Crystal record: LuHgSn2 (P4/nmm)

LuHgSn2 was built from LuZnSn2 (P4/nmm) by replacing Zn by Ga, then replacing Ga by Hg.

Our DFT code relaxed the cell in r2SCAN, with our DFT code's soft PAW datasets, plane waves to 500 eV, Gaussian smearing of 0.1 eV. A copy was also relaxed with PBEsol (our DFT code) and the machine-learned potential PET-OMAD-S.

Computing times, on virtual CPUs of a shared AMD EPYC server
Method | k-points | One run
r2SCAN (our DFT code) | 8×8×4 | 66 s on 1 CPU
r2SCAN (VASP) | 8×8×4 | not given
PBEsol (our DFT code) | 8×8×4 | 44 s on 1 CPU
r2SCAN+rVV10+SOC (our DFT code) | 8×8×4 | 60 s on 4 CPUs
r2SCAN-L (VASP) | 8×8×4 | not given
HSE06 (our DFT code) | 7×7×3 | 41 s on 6 CPUs
HISS+SOC (our DFT code) | 7×7×3 | 2.7 min on 16 CPUs
PET-OMAD-S | n/a | under 1 s on 1 CPU
One run is the wall time to compute the 8-atom cell from scratch, at fixed geometry with those k-points, plus any analysis of its bands, orbitals and charges, which differs between methods.

The density of states is a broadened average over interpolated bands, and can be 20% or more from the value at the Fermi level itself.

The crystal is tetragonal (P4/nmm). Its primitive cell in extended XYZ format, in Å:
8
Lattice="4.385 0 0 0 4.385 0 0 0 9.994" pbc="T T T"
Hg 0 0 0
Hg 2.193 2.193 0
Sn 0 0 4.997
Sn 2.193 2.193 4.997
Sn 2.193 0 7.814
Sn 0 2.193 2.18
Lu 2.193 0 2.558
Lu 0 2.193 7.436

At 0 K, PBEsol finds no imaginary vibration at the zone centre.

Property | r2SCAN | PBEsol | PET-OMAD-S
Formation energy (eV/atom) | −0.332 | −0.428 | −0.448
Volume per atom (Å³) | 24.02 | 23.29 | 23.41
Bulk modulus (GPa) | n/a | 70 | 65
Density of states at E_F (states/eV per atom) | 0.43 | 0.44 | n/a
Shear modulus (GPa) | n/a | 28 | 26
Debye temperature from elasticity (K) | n/a | 188 | 180
Highest phonon at Γ (cm⁻¹) | n/a | 143 | 137

It has no band gap in r2SCAN, and the states at the Fermi level are mainly Sn p and Lu d. It has none in HSE06 or HISS+SOC either.